Computed properties of La3PAs2 (Immm)

The starting structure is a calculated one from the Alexandria database (agm005653123).

The geometry is from r2SCAN (VASP, 450 eV cutoff) under symmetry constraints. Single-point runs followed with LDA (Quantum ESPRESSO). Values from PBEsol (VASP) and the machine-learned potential SevenNet-l3i5 follow a separate relaxation.

Computing times, on virtual CPUs of a shared Intel Xeon server
Method | k-points | One run
r2SCAN (VASP) | 9×9×9 | not given
PBEsol (VASP) | 9×9×9 | not given
LDA (Quantum ESPRESSO) | 9×9×9 | 6.9 min on 6 CPUs
r2SCAN (VASP, second run) | 9×9×9 | not given
HSE06 (VASP) | 5×5×5 | not given
HSEsol (VASP) | 5×5×5 | not given
SevenNet-l3i5 | n/a | under 1 s on 1 CPU
One run is the wall time to compute the 6-atom cell from scratch, at fixed geometry with those k-points, plus any analysis of its bands, orbitals and charges, which differs between methods.

The formation energy's elemental references include orthorhombic P. The density of states is a broadened average over interpolated bands, and can be 20% or more from the value at the Fermi level itself.

Band gap (eV): r2SCAN gives 0.06, PBEsol gives 0.00, LDA gives 0.00
Formation energy (eV/atom): r2SCAN gives −1.848, PBEsol gives −1.544, SevenNet-l3i5 gives −1.608
Volume per atom (Å³): r2SCAN gives 29.13, PBEsol gives 27.90, SevenNet-l3i5 gives 29.02
Bulk modulus (GPa): SevenNet-l3i5 gives 68
Density of states at E_F (states/eV per atom): PBEsol gives 0.12, LDA gives 0.11
Shear modulus (GPa): SevenNet-l3i5 gives 34
Debye temperature from elasticity (K): SevenNet-l3i5 gives 265
Highest phonon at Γ (cm⁻¹): PBEsol gives 224, SevenNet-l3i5 gives 201

r2SCAN in the program GPAW has no result, as it didn't converge within the allowed steps. PBEsol in the program GPAW has no result, as it didn't converge within the allowed steps.

At 0 K, PBEsol finds no imaginary vibration at the zone centre.

The crystal is orthorhombic, Immm (No. 71), with a = 4.350 Å, b = 6.156 Å, c = 13.055 Å. Its sites are P 2d (0, 1/2, 0); As 4j (1/2, 0, 0.1672); La 2a (0, 0, 0), 4i (0, 0, 0.3367).